BeHg2S3 (Imm2)

BeHg2S3 was built from MgHg2S3 (Imm2) by replacing Mg by Be.

How was it computed?
We optimised the atoms and lattice with plane-wave r2SCAN in our DFT code, keeping the symmetry. We then ran the hybrid HSE06 (our DFT code) on the result.

Computing times, on virtual CPUs of a shared AMD EPYC server
Method | k-points | One run
r2SCAN (our DFT code) | 6×6×6 | 75 s on 1 CPU
GLLB-SC (GPAW) | 6×6×6 | not given
HISS (our DFT code) | 4×4×4 | 89 s on 1 CPU
HSE06 (our DFT code) | 4×4×4 | 92 s on 1 CPU
One run is the wall time to compute the 6-atom cell from scratch, at fixed geometry with those k-points, plus any analysis of its bands, orbitals and charges, which differs between methods.

Spin-orbit coupling is left out of the properties listed below, though the crystal holds Hg. The formation energy's elemental references include the S8 molecule. For the thermal conductivity, force constants were fitted to randomly displaced supercells, with k-meshes of their own, for the phonons' Boltzmann equation with three-phonon, four-phonon and isotope scattering. The crystal is perfect, ordered and at its 0 K volume, and conduction and scattering by electrons are left out. With r2SCAN or PBEsol, half of about 90 measured crystals came within a fifth and nine in ten within a factor of 2, not counting the softest and most anharmonic, for which no value is given. Heat that tunnels between modes is added, by Wigner's formula. A random alloy can conduct several times less than an ordered one, and tens of times less if its masses differ widely. A learned potential lacks long-range dipole forces, and is typically 10 to 25% from DFT.

What does the calculation predict?
Method | Band gap (eV) | Formation energy (eV/atom) | Volume per atom (Å³) | Mean lattice thermal conductivity at 300 K (W/(m K))
r2SCAN | 0.90 | −0.516 | 21.40 | 1.46
HSE06 | 1.49 | n/a | n/a | n/a

In r2SCAN the gap is direct; the valence edge is mainly S p; the conduction edge is mainly Hg s and S s. PBEsol in our DFT code disagrees on the mean lattice thermal conductivity at 300 K, giving 2.02 W/(m K). LDA in the program VASP disagrees on the band gap, giving 0.41 eV.

What is known of its stability?
At 0 K, r2SCAN finds no imaginary vibration at the zone centre.

Where are the atoms?
The crystal is orthorhombic (Imm2). Its primitive cell in extended XYZ format, in Å:
6
Lattice="-3.8416 0 0 0 0 -5.6998 1.9208 -5.8631 -2.8499" pbc="T T T"
Be 0 0 -0.052
S -1.921 0 -4.641
S 0 -1.729 -1.223
S -1.921 -4.134 -4.073
Hg 0 -4.004 -5.761
Hg -1.921 -1.859 -2.911